Relaxed structures: Mg3CdO4

Biaxial strain was applied to Mg3CdO4 in the (111) plane. Positive strain is tensile. The atoms and the rest of the lattice relaxed, so that the only stress is the imposed one.

Mg3CdO4 (Pm-3m), relaxed in PBE (GPAW):
{"group": "Pm-3m", "cell": {"a": 4.436}, "sites": [["Cd", "1a", 0, 0, 0], ["Mg", "3c", 0, 0.5, 0.5], ["O", "1b", 0.5, 0.5, 0.5], ["O", "3d", 0, 0, 0.5]]}

Mg3CdO4 (Pm-3m), relaxed in AM05 (VASP):
{"group": "Pm-3m", "cell": {"a": 4.401}, "sites": [["Cd", "1a", 0, 0, 0], ["Mg", "3c", 0, 0.5, 0.5], ["O", "1b", 0.5, 0.5, 0.5], ["O", "3d", 0, 0, 0.5]]}

Mg3CdO4 (Pm-3m), -0.5% biaxial strain in the (111) plane, relaxed in PBE (GPAW):
{"group": "R-3m", "cell": {"a": 6.242, "c": 7.706}, "sites": [["Cd", "3a", 0, 0, 0], ["Mg", "9e", 0, 0.5, 0], ["O", "3b", 0, 0, 0.5], ["O", "9d", 0, 0.5, 0.5]]}

Mg3CdO4 (Pm-3m), -0.5% biaxial strain in the (111) plane, relaxed in AM05 (VASP):
{"group": "R-3m", "cell": {"a": 6.193, "c": 7.646}, "sites": [["Cd", "3a", 0, 0, 0], ["Mg", "9e", 0, 0.5, 0], ["O", "3b", 0, 0, 0.5], ["O", "9d", 0, 0.5, 0.5]]}

Mg3CdO4 (Pm-3m), -0.5% biaxial strain in the (111) plane, relaxed in r2SCAN (VASP):
{"group": "R-3m", "cell": {"a": 6.182, "c": 7.631}, "sites": [["Cd", "3a", 0, 0, 0], ["Mg", "9e", 0, 0.5, 0], ["O", "3b", 0, 0, 0.5], ["O", "9d", 0, 0.5, 0.5]]}

Mg3CdO4 (Pm-3m), -1% biaxial strain in the (111) plane, relaxed in PBE (GPAW):
{"group": "R-3m", "cell": {"a": 6.211, "c": 7.728}, "sites": [["Cd", "3a", 0, 0, 0], ["Mg", "9e", 0, 0.5, 0], ["O", "3b", 0, 0, 0.5], ["O", "9d", 0, 0.5, 0.5]]}

Mg3CdO4 (Pm-3m), -1% biaxial strain in the (111) plane, relaxed in AM05 (VASP):
{"group": "R-3m", "cell": {"a": 6.162, "c": 7.669}, "sites": [["Cd", "3a", 0, 0, 0], ["Mg", "9e", 0, 0.5, 0], ["O", "3b", 0, 0, 0.5], ["O", "9d", 0, 0.5, 0.5]]}

Mg3CdO4 (Pm-3m), -1% biaxial strain in the (111) plane, relaxed in r2SCAN (VASP):
{"group": "R-3m", "cell": {"a": 6.151, "c": 7.653}, "sites": [["Cd", "3a", 0, 0, 0], ["Mg", "9e", 0, 0.5, 0], ["O", "3b", 0, 0, 0.5], ["O", "9d", 0, 0.5, 0.5]]}

Mg3CdO4 (Pm-3m), -1.5% biaxial strain in the (111) plane, relaxed in PBE (GPAW):
{"group": "R-3m", "cell": {"a": 6.18, "c": 7.75}, "sites": [["Cd", "3a", 0, 0, 0], ["Mg", "9e", 0, 0.5, 0], ["O", "3b", 0, 0, 0.5], ["O", "9d", 0, 0.5, 0.5]]}

Mg3CdO4 (Pm-3m), -1.5% biaxial strain in the (111) plane, relaxed in AM05 (VASP):
{"group": "R-3m", "cell": {"a": 6.13, "c": 7.691}, "sites": [["Cd", "3a", 0, 0, 0], ["Mg", "9e", 0, 0.5, 0], ["O", "3b", 0, 0, 0.5], ["O", "9d", 0, 0.5, 0.5]]}

Mg3CdO4 (Pm-3m), -1.5% biaxial strain in the (111) plane, relaxed in r2SCAN (VASP):
{"group": "R-3m", "cell": {"a": 6.119, "c": 7.676}, "sites": [["Cd", "3a", 0, 0, 0], ["Mg", "9e", 0, 0.5, 0], ["O", "3b", 0, 0, 0.5], ["O", "9d", 0, 0.5, 0.5]]}

Mg3CdO4 (Pm-3m), -1.5% biaxial strain in the (111) plane, other dimensions held, relaxed in PBE (GPAW):
{"group": "R-3m", "cell": {"a": 6.18, "c": 7.684}, "sites": [["Cd", "3a", 0, 0, 0], ["Mg", "9e", 0, 0.5, 0], ["O", "3b", 0, 0, 0.5], ["O", "9d", 0, 0.5, 0.5]]}

Mg3CdO4 (Pm-3m), -1.5% biaxial strain in the (111) plane, other dimensions held, relaxed in AM05 (VASP):
{"group": "R-3m", "cell": {"a": 6.13, "c": 7.623}, "sites": [["Cd", "3a", 0, 0, 0], ["Mg", "9e", 0, 0.5, 0], ["O", "3b", 0, 0, 0.5], ["O", "9d", 0, 0.5, 0.5]]}

Mg3CdO4 (Pm-3m), -1.5% biaxial strain in the (111) plane, other dimensions held, relaxed in r2SCAN (VASP):
{"group": "R-3m", "cell": {"a": 6.119, "c": 7.609}, "sites": [["Cd", "3a", 0, 0, 0], ["Mg", "9e", 0, 0.5, 0], ["O", "3b", 0, 0, 0.5], ["O", "9d", 0, 0.5, 0.5]]}
